Relaxed structures from a DFT study of Si on O's site in GeO2 (P42/mnm)

They can include metastable forms and reference structures, such as a clean host or a free molecule. Learned potentials proposed many of the starting structures, and made any amorphous part.

A periodic cell (Ge32O63Si, charge +4), relaxed in DD-RSH-CAM:
96
Lattice="0 8.8233 -5.7402 8.8233 0 -5.7402 -8.8233 0 -5.7402" pbc="T T T"
O 0.882 7.934 -15.782
O -1.346 7.527 -14.398
Ge 0.084 8.817 -14.324
O -0.845 5.315 -12.944
Ge 2.264 6.632 -12.935
Ge -2.213 6.681 -12.918
O -3.549 7.969 -12.925
O 0.888 7.958 -12.913
O 5.259 7.952 -12.908
O 0.71 3.428 -12.731
Si 0.142 2.183 -11.5
O -1.342 3.035 -11.482
Ge -4.423 4.445 -11.478
Ge 0.018 4.758 -11.484
O -3.032 5.779 -11.478
O 1.426 5.8 -11.48
O -5.755 7.435 -11.479
O 7.389 7.408 -11.482
O -1.325 7.476 -11.479
O 3.076 7.47 -11.48
Ge -4.375 8.777 -11.48
Ge 4.388 8.801 -11.48
O -0.605 1.003 -10.267
O 0.729 3.399 -10.247
O -3.578 3.575 -10.052
O 3.584 5.262 -10.051
O 5.26 7.951 -10.053
Ge -2.359 2.241 -10.015
Ge 2.383 2.186 -10.013
O 5.282 3.544 -10.029
O -5.251 5.248 -10.034
O -0.838 5.303 -10.018
Ge -6.579 6.544 -10.045
Ge 2.264 6.632 -10.025
Ge 6.572 6.573 -10.018
Ge -2.217 6.678 -10.041
O -3.553 7.97 -10.034
O 0.885 7.954 -10.048
O -3.028 1.31 -8.616
O 1.401 1.35 -8.637
O -1.361 3.036 -8.65
O 7.455 3.038 -8.574
O -5.768 3.069 -8.594
O 3.065 3.081 -8.607
Ge -4.407 4.42 -8.588
Ge -0.044 4.407 -8.576
Ge 4.425 4.43 -8.628
O -7.452 5.706 -8.577
O 1.373 5.701 -8.643
O -3.046 5.763 -8.636
O 5.779 5.767 -8.585
O -5.76 7.453 -8.631
O -1.349 7.522 -8.565
O 3.062 7.453 -8.589
Ge -4.409 8.788 -8.591
Ge 0.079 8.815 -8.64
Ge 4.418 8.786 -8.63
O -5.239 0.808 -7.157
O -0.807 0.856 -7.201
O 3.578 0.854 -7.181
Ge -6.458 2.155 -7.187
Ge -2.183 2.186 -7.168
Ge 2.213 2.206 -7.163
Ge 6.46 2.239 -7.209
O -3.54 3.543 -7.189
O 0.835 3.538 -7.196
O 5.247 3.579 -7.164
O -5.239 5.261 -7.166
O -0.865 5.258 -7.171
O 3.576 5.252 -7.181
Ge 2.245 6.544 -7.174
Ge -2.255 6.571 -7.203
O 0.878 7.934 -7.181
Ge 0.034 0.009 -5.741
O -3.031 1.325 -5.741
O 5.776 1.348 -5.74
O 1.371 1.351 -5.738
O -5.709 3.039 -5.737
O -1.342 3.041 -5.741
O 3.053 3.069 -5.737
Ge -4.358 4.412 -5.739
Ge -0.007 4.384 -5.739
O -3.058 5.741 -5.739
O 1.347 5.746 -5.74
Ge -0.05 8.438 -5.741
O -5.247 0.814 -4.324
O -0.811 0.855 -4.282
O 3.579 0.853 -4.296
Ge -2.184 2.187 -4.314
Ge 2.212 2.206 -4.308
O 0.834 3.539 -4.282
O -0.865 5.258 -4.308
O -3.034 1.31 -2.867
Ge -0.044 4.408 -2.9
O 1.394 1.341 -2.849
O -0.62 1.006 -1.228

A periodic cell (Ge32O63Si, charge +3, net moment 1 μB), relaxed in DD-RSH-CAM:
96
Lattice="0 8.8233 -5.7402 8.8233 0 -5.7402 -8.8233 0 -5.7402" pbc="T T T"
O 0.926 7.861 -15.606
O -1.364 7.506 -14.364
Ge 4.404 8.818 -14.347
O 0.852 3.554 -12.904
O -0.843 5.268 -12.906
Ge 2.233 6.638 -12.915
Ge -2.203 6.656 -12.905
O -3.577 7.989 -12.913
O 0.867 7.983 -12.906
O 5.287 7.988 -12.908
Si -0.062 1.524 -11.481
O -1.16 2.896 -11.481
Ge -4.383 4.412 -11.481
Ge 0.077 4.553 -11.481
O -3.05 5.78 -11.481
O 1.393 5.798 -11.481
O 5.755 5.765 -11.481
O -5.787 7.465 -11.481
O -1.348 7.489 -11.481
O 3.076 7.475 -11.481
O -3.529 3.586 -10.053
O 0.851 3.554 -10.058
O 5.257 3.56 -10.053
O -5.235 5.239 -10.054
O -0.843 5.269 -10.056
O 3.571 5.259 -10.054
Ge -2.203 6.656 -10.057
O 0.867 7.983 -10.056
O 5.287 7.988 -10.054
O -0.827 1.001 -10.03
Ge -2.317 2.218 -9.972
Ge 2.281 2.275 -9.984
Ge -6.511 6.543 -9.993
Ge 2.233 6.638 -10.047
Ge 6.57 6.589 -10.016
O -3.577 7.989 -10.049
Ge 0.009 0.026 -8.562
O -3.089 1.355 -8.576
O 1.363 1.376 -8.613
O -5.735 3.08 -8.641
O -1.39 3.085 -8.596
O 3.088 3.08 -8.581
O 7.434 3.084 -8.626
Ge -4.388 4.426 -8.588
Ge -0.004 4.417 -8.603
Ge 4.435 4.426 -8.633
O -7.415 5.72 -8.581
O 1.41 5.72 -8.64
O -3.06 5.773 -8.635
O 5.763 5.773 -8.586
O -5.71 7.444 -8.592
O 3.113 7.445 -8.63
O -1.364 7.506 -8.598
Ge 4.404 8.818 -8.614
O 0.924 7.86 -7.357
O -5.323 0.846 -7.156
O -0.845 0.871 -7.168
O 3.568 0.857 -7.178
Ge -2.205 2.217 -7.157
Ge 2.21 2.214 -7.157
Ge 6.506 2.218 -7.249
Ge -6.541 2.275 -7.238
O -3.566 3.561 -7.168
O 0.86 3.586 -7.163
O 5.295 3.586 -7.168
O 3.588 5.239 -7.168
O -5.252 5.259 -7.168
O -0.855 5.279 -7.185
Ge 2.313 6.542 -7.229
Ge -2.254 6.589 -7.206
Ge -4.415 0.012 -5.741
Ge 0.017 0.011 -5.741
Ge 4.408 0 -5.741
O -3.066 1.364 -5.741
O 1.362 1.369 -5.741
O 5.768 1.394 -5.741
O -5.789 3.035 -5.741
O -1.36 3.069 -5.741
O 3.079 3.066 -5.741
Ge -4.388 4.437 -5.741
Ge -0.033 4.399 -5.741
O 1.265 5.913 -5.74
O -1.369 7.381 -5.741
Ge 0.269 7.997 -5.741
O -5.324 0.846 -4.325
O -0.845 0.872 -4.313
O 3.568 0.857 -4.303
Ge -2.205 2.217 -4.324
Ge 2.211 2.214 -4.324
O 0.86 3.586 -4.318
O -0.856 5.279 -4.296
Ge 0.009 0.025 -2.919
O -3.089 1.355 -2.906
O 1.364 1.376 -2.868
Ge -0.005 4.417 -2.878
O -0.827 1.001 -1.452

A periodic cell (Ge32O63Si, charge +2), relaxed in DD-RSH-CAM:
96
Lattice="0 8.8233 -5.7402 8.8233 0 -5.7402 -8.8233 0 -5.7402" pbc="T T T"
O 0.895 7.788 -15.59
O -1.371 7.509 -14.359
Ge 4.405 8.822 -14.351
O 0.855 3.595 -12.917
O -0.85 5.276 -12.903
Ge 2.239 6.635 -12.913
Ge -2.204 6.651 -12.907
O -3.578 7.984 -12.909
O 0.865 7.976 -12.901
O 5.292 7.989 -12.908
Si -0.03 1.447 -11.481
O -1.143 2.888 -11.48
O 3.07 3.084 -11.48
Ge -4.387 4.407 -11.48
Ge 0.072 4.542 -11.48
O -3.053 5.778 -11.48
O 1.395 5.797 -11.48
O -5.804 7.468 -11.48
O -1.356 7.492 -11.48
O 3.081 7.481 -11.48
O -3.528 3.579 -10.054
O 5.267 3.564 -10.051
O -0.849 5.276 -10.058
O 3.585 5.273 -10.05
Ge -2.204 6.651 -10.053
O -3.578 7.985 -10.051
O 0.865 7.976 -10.06
O 5.292 7.989 -10.052
O -0.814 1.054 -9.972
Ge -2.29 2.226 -9.969
Ge 2.249 2.274 -10.028
O 0.856 3.594 -10.044
O -5.228 5.239 -10.048
Ge -6.526 6.535 -9.995
Ge 2.239 6.635 -10.047
Ge 6.583 6.587 -10.02
Ge 0.015 0.018 -8.565
O -3.083 1.36 -8.574
O 1.374 1.357 -8.613
O -5.744 3.07 -8.617
O -1.396 3.113 -8.583
O 3.081 3.071 -8.601
O 7.427 3.112 -8.637
Ge -4.391 4.416 -8.584
Ge 0.001 4.423 -8.602
Ge 4.433 4.418 -8.636
O -7.398 5.704 -8.572
O 1.427 5.703 -8.648
O -3.057 5.769 -8.63
O 5.767 5.769 -8.59
O -5.711 7.448 -8.594
O 3.112 7.447 -8.627
O -1.372 7.509 -8.602
Ge 4.405 8.822 -8.609
O 0.895 7.787 -7.372
Ge 6.532 2.226 -7.25
O -5.312 0.849 -7.151
O -0.838 0.872 -7.165
O 3.579 0.86 -7.177
Ge -2.199 2.221 -7.157
Ge 2.215 2.209 -7.168
Ge -6.578 2.272 -7.189
O -3.557 3.564 -7.169
O 0.863 3.568 -7.169
O 5.296 3.579 -7.166
O 3.595 5.24 -7.172
O -5.238 5.272 -7.17
O -0.839 5.279 -7.184
Ge 2.297 6.535 -7.225
Ge -2.24 6.587 -7.2
Ge -4.42 0.014 -5.74
Ge 0.018 0.012 -5.74
Ge 4.423 0.004 -5.74
O -3.057 1.365 -5.74
O 1.373 1.363 -5.739
O 5.789 1.389 -5.739
O -1.35 3.073 -5.74
O 3.081 3.064 -5.74
Ge -4.387 4.435 -5.74
Ge -0.006 4.4 -5.741
O -3.066 5.757 -5.74
O 1.312 5.836 -5.739
O -1.362 7.355 -5.74
Ge 0.265 8.078 -5.741
O -5.313 0.849 -4.329
O -0.838 0.872 -4.315
O 3.578 0.86 -4.302
Ge -2.199 2.221 -4.325
Ge 2.214 2.209 -4.311
O 0.862 3.568 -4.31
O -0.84 5.279 -4.297
Ge 0.015 0.016 -2.915
O -3.082 1.36 -2.906
O 1.373 1.356 -2.866
Ge 0 4.423 -2.878
O -0.815 1.054 -1.509

A periodic cell (Ge32O63Si, charge +1, net moment 1 μB), relaxed in DD-RSH-CAM:
96
Lattice="0 8.8233 -5.7402 8.8233 0 -5.7402 -8.8233 0 -5.7402" pbc="T T T"
O 1.048 8.037 -15.724
O -1.313 7.446 -14.366
Ge -4.38 8.818 -14.359
Ge 0.002 4.414 -14.349
O 1.356 5.76 -14.324
O 0.827 3.542 -12.907
O -0.85 5.258 -12.911
Ge -2.173 6.611 -12.912
Ge 2.219 6.624 -12.9
O -3.52 7.945 -12.906
O 0.862 7.968 -12.899
O 5.285 7.975 -12.922
O -1.361 3.029 -11.481
Ge -4.425 4.447 -11.481
Ge 0.014 4.412 -11.481
O -3.049 5.756 -11.481
O 1.366 5.766 -11.482
O -1.332 7.458 -11.481
O 3.075 7.47 -11.481
O 7.368 7.468 -11.481
O -5.931 7.712 -11.482
Ge 4.402 8.816 -11.482
O 0.826 3.544 -10.055
O -3.597 3.587 -10.05
O 5.266 3.577 -10.051
O -5.257 5.301 -10.053
O -0.851 5.258 -10.052
O 3.559 5.268 -10.05
Ge -2.174 6.611 -10.051
Ge 2.219 6.624 -10.062
O -3.521 7.946 -10.057
O 0.862 7.968 -10.063
Ge 2.224 2.182 -10.043
Ge -2.282 2.301 -9.994
Ge -6.608 6.572 -9.982
Ge 6.586 6.575 -10.025
O 5.285 7.975 -10.041
O -1.035 0.897 -9.842
Ge 0.024 0.013 -8.565
O -3.105 1.423 -8.58
O 5.718 1.424 -8.643
O -5.772 3.061 -8.608
O -1.379 3.121 -8.59
O 3.051 3.061 -8.614
O 7.444 3.12 -8.633
Ge -4.429 4.416 -8.585
Ge 0.002 4.415 -8.614
Ge 4.394 4.416 -8.638
O -3.059 5.754 -8.625
O 1.357 5.759 -8.638
O 5.765 5.754 -8.598
O -5.711 7.435 -8.583
O -1.314 7.446 -8.596
O 3.112 7.435 -8.64
Ge -4.381 8.818 -8.604
O 1.336 1.359 -8.532
O -5.153 0.837 -7.191
O -0.86 0.852 -7.157
O 3.588 0.862 -7.165
Ge -6.597 2.18 -7.178
Ge -2.188 2.237 -7.173
Ge 2.206 2.211 -7.166
Ge 6.541 2.3 -7.228
O -3.558 3.577 -7.172
O 0.859 3.594 -7.172
O 5.226 3.587 -7.172
O -5.265 5.268 -7.172
O -0.835 5.296 -7.167
O 3.567 5.301 -7.169
Ge -2.237 6.575 -7.197
Ge 2.216 6.571 -7.24
O 1.046 8.035 -7.239
Ge 0.006 0.011 -5.741
Si -7.354 0.127 -5.743
Ge -4.263 0.054 -5.741
Ge 8.088 0.277 -5.741
O 5.857 1.303 -5.741
O -3.01 1.387 -5.741
O 1.363 1.369 -5.741
O -5.75 3.074 -5.741
O -1.344 3.085 -5.741
O 3.059 3.082 -5.741
Ge -4.42 4.404 -5.741
Ge 0.008 4.43 -5.741
O -3.071 5.749 -5.741
O 1.388 5.808 -5.741
O -5.155 0.837 -4.292
O -0.86 0.852 -4.325
O 3.589 0.862 -4.318
Ge -2.188 2.237 -4.309
Ge 2.207 2.211 -4.316
O 0.859 3.593 -4.31
O -0.835 5.296 -4.316
Ge 0.023 0.013 -2.918
O 1.337 1.358 -2.95
O -1.035 0.897 -1.64

A periodic cell (Ge32O63Si), relaxed in DD-RSH-CAM:
96
Lattice="0 8.8233 -5.7402 8.8233 0 -5.7402 -8.8233 0 -5.7402" pbc="T T T"
O 0.878 7.874 -15.659
Ge -0.047 4.426 -14.327
O 1.371 5.704 -14.297
O -1.357 7.416 -14.316
O -0.911 5.295 -12.87
Ge -2.233 6.617 -12.897
Ge 2.243 6.623 -12.915
O -3.534 7.939 -12.905
O 0.847 7.949 -12.886
O 5.278 7.984 -12.926
O 0.664 3.576 -12.781
Si 0.445 1.884 -11.983
Ge -4.398 4.404 -11.474
O -3.086 5.772 -11.462
O 1.386 5.815 -11.484
O 5.771 5.772 -11.477
O -5.764 7.445 -11.471
O -1.37 7.472 -11.464
O 3.09 7.471 -11.484
Ge -4.371 8.79 -11.456
Ge -0.001 8.821 -11.469
Ge 4.432 8.82 -11.501
O -1.113 2.839 -11.433
Ge 0.005 4.638 -11.409
Ge -8.759 8.57 -11.35
Ge 2.08 2.245 -10.099
O -3.495 3.549 -10.071
O 3.561 5.274 -10.053
O 0.84 7.915 -10.081
O 5.313 7.956 -10.062
Ge -2.179 2.121 -9.992
O 5.279 3.581 -10.043
O 0.83 3.798 -9.985
O -5.248 5.226 -10.032
O -0.929 5.33 -10.012
Ge -6.59 6.555 -10.019
Ge 2.246 6.63 -10.032
Ge 6.607 6.583 -10.011
Ge -2.22 6.663 -10.029
O -3.55 7.962 -10.028
O -0.972 0.749 -9.842
Ge 4.382 0.012 -8.626
O -3.094 1.368 -8.574
O -5.716 3.032 -8.642
O 3.034 3.044 -8.641
O -1.343 3.058 -8.591
O 7.387 3.164 -8.642
Ge -4.362 4.4 -8.609
Ge 4.384 4.397 -8.633
Ge -0.021 4.462 -8.559
O 5.737 5.746 -8.601
O -3.057 5.784 -8.605
O 1.379 5.794 -8.596
O -5.748 7.439 -8.607
O -1.362 7.523 -8.579
O 3.108 7.465 -8.618
Ge 4.475 8.773 -8.642
Ge -0.016 0.007 -8.523
O 1.309 1.343 -8.526
O -5.157 0.759 -7.19
O 3.581 0.855 -7.188
Ge -6.347 2.084 -7.228
Ge -2.193 2.211 -7.164
Ge 2.19 2.203 -7.2
Ge 6.544 2.215 -7.242
O -3.502 3.585 -7.193
O 0.853 3.593 -7.15
O 5.277 3.556 -7.16
O 3.561 5.235 -7.173
O -5.231 5.275 -7.191
Ge -2.217 6.621 -7.179
Ge 2.226 6.608 -7.179
O 0.863 7.91 -7.235
O -0.882 0.837 -7.116
O -0.854 5.29 -7.149
O 1.366 1.35 -5.773
O 5.831 1.338 -5.771
O -5.627 3.08 -5.785
O 3.067 3.05 -5.755
Ge -4.395 4.409 -5.751
O -3.058 1.364 -5.736
O -1.347 3.074 -5.736
Ge 0.016 4.405 -5.711
O 1.356 5.768 -5.718
O -1.352 7.447 -5.728
Ge 2.216 2.181 -4.356
O -5.273 0.797 -4.335
O 3.642 0.843 -4.34
O -0.852 0.853 -4.328
Ge -2.202 2.221 -4.325
O 0.846 3.562 -4.271
O -0.842 5.285 -4.296
O 1.446 1.235 -3.075
Ge 0.068 0.005 -2.928
O -3.075 1.361 -2.905
O -0.73 1.172 -1.685

A periodic cell (Ge32O63Si, charge +1, net moment 1 μB), relaxed in DD-RSH-CAM:
96
Lattice="0 8.8233 -5.7402 8.8233 0 -5.7402 -8.8233 0 -5.7402" pbc="T T T"
O 0.895 7.788 -15.587
Ge -0.005 4.444 -14.359
O -1.378 7.512 -14.367
O 0.835 3.67 -12.929
O -0.877 5.306 -12.907
Ge 2.238 6.637 -12.915
Ge -2.212 6.652 -12.911
O -3.566 7.974 -12.911
O 0.852 7.963 -12.898
O 5.295 7.989 -12.908
Si 0.128 1.481 -11.48
O -1.11 2.894 -11.481
Ge -4.376 4.4 -11.482
Ge 0.054 4.566 -11.481
O -3.067 5.775 -11.482
O 1.389 5.815 -11.482
O -5.796 7.464 -11.482
O -1.365 7.495 -11.482
O 3.084 7.482 -11.482
O -3.522 3.568 -10.054
O 5.268 3.56 -10.051
O -0.878 5.306 -10.056
O 3.579 5.269 -10.051
Ge -2.212 6.652 -10.052
O -3.566 7.974 -10.052
O 0.852 7.963 -10.065
O 5.296 7.989 -10.055
O -0.786 1.05 -9.982
Ge -2.253 2.217 -9.981
Ge 2.182 2.229 -10.042
O 0.836 3.671 -10.033
O -5.233 5.229 -10.05
Ge -6.524 6.54 -9.995
Ge 2.238 6.637 -10.048
Ge 6.576 6.588 -10.027
Ge -4.409 0.004 -8.609
Ge 0.013 0.024 -8.564
O -3.063 1.357 -8.583
O -5.761 3.054 -8.612
O -1.389 3.116 -8.583
O 3.061 3.054 -8.612
O 7.435 3.115 -8.64
Ge -4.406 4.397 -8.585
Ge -0.005 4.444 -8.604
Ge 4.417 4.396 -8.639
O -7.399 5.718 -8.58
O 1.424 5.719 -8.642
O -3.067 5.766 -8.624
O 5.756 5.766 -8.598
O -5.705 7.447 -8.592
O 3.119 7.447 -8.632
O -1.378 7.512 -8.596
O 1.359 1.335 -8.533
O 0.895 7.787 -7.376
O -5.28 0.829 -7.167
O -0.855 0.865 -7.159
O 3.594 0.861 -7.172
Ge -6.638 2.229 -7.183
Ge -2.199 2.221 -7.16
Ge 2.211 2.208 -7.166
Ge 6.571 2.216 -7.242
O -3.556 3.56 -7.172
O 0.86 3.587 -7.166
O 5.301 3.567 -7.169
O 3.59 5.228 -7.174
O -5.245 5.269 -7.172
O -0.845 5.288 -7.181
Ge 2.3 6.54 -7.228
Ge -2.247 6.588 -7.196
Ge -4.411 0.015 -5.742
Ge 0.011 0.007 -5.741
Ge 4.43 0.01 -5.742
O -3.056 1.367 -5.741
O 1.37 1.363 -5.742
O 5.81 1.389 -5.741
O -5.751 3.076 -5.741
O -1.354 3.078 -5.742
O 3.082 3.062 -5.742
Ge -4.419 4.405 -5.741
Ge -0.004 4.404 -5.741
O -3.073 5.753 -5.741
O 1.312 5.847 -5.741
O -1.355 7.374 -5.741
Ge 0.273 8.101 -5.741
O -5.281 0.829 -4.317
O -0.855 0.865 -4.324
O 3.595 0.861 -4.311
Ge -2.199 2.221 -4.322
Ge 2.211 2.208 -4.317
O 0.86 3.586 -4.316
O -0.845 5.288 -4.301
Ge -4.41 0.004 -2.874
Ge 0.013 0.025 -2.919
O 1.36 1.335 -2.95
O -3.063 1.356 -2.899
O -0.786 1.051 -1.5
